V2CoNiSi2 (R3m)

The starting structure is that of NiSi2 (Fm-3m), with half of the Si replaced by V and half of the Ni replaced by Co in one ordered arrangement.

How was it computed?
We optimised the atoms and lattice with plane-wave PBEsol in VASP, keeping the symmetry. We then ran LDA (GPAW) on the result. For comparison we relaxed it with the machine-learned potential PET-OMat-S and SCAN (VASP).

Computing times, on virtual CPUs of a shared server
Method | k-points | One run
PBEsol (VASP) | 11×11×11 | not given
LDA (GPAW) | 11×11×11 | 12 min on 8 CPUs
SCAN (VASP) | 11×11×11 | not given
PET-OMat-S | n/a | under 1 s on 1 CPU
One run is the wall time to compute the 6-atom cell from scratch, at fixed geometry with those k-points, plus any analysis of its bands, orbitals and charges, which differs between methods.

The density of states is a broadened average over interpolated bands, and can be 20% or more from the value at the Fermi level itself. Bulk V2CoNiSi2 was computed with parallel spins. At its relaxed geometry under PBEsol, one antiparallel start ends within 15 meV per magnetic atom, so the true order is left open.

Where are the atoms?
{"space_group": "R3m (No. 160, hexagonal axes)", "abc_angstrom": [3.811, 3.811, 18.666], "angles": [90, 90, 120], "sites": [["Si", "3a", 0, 0, 0.1246], ["Si", "3a", 0, 0, 0.6255], ["V", "3a", 0, 0, 0.3732], ["V", "3a", 0, 0, 0.8772], ["Co", "3a", 0, 0, 0], ["Ni", "3a", 0, 0, 0.4996]]}

What is known of its stability?
At 0 K, PET-OMat-S finds no imaginary vibration in a supercell of 48 atoms.

What does the calculation predict?
Property | PBEsol | PET-OMat-S | SCAN | LDA
Formation energy (eV/atom) | −0.480 | −0.474 | n/a | n/a
Spin moment per atom (μB) | 0.13 | n/a | 0.17 | 0.00
Volume per atom (Å³) | 13.04 | 13.40 | 13.09 | n/a
Bulk modulus (GPa) | n/a | 180 | n/a | n/a
Density of states at E_F (states/eV per atom) | 0.95 | n/a | 0.73 | 1.07

It has no band gap in PBEsol, and the states at the Fermi level are mainly V d.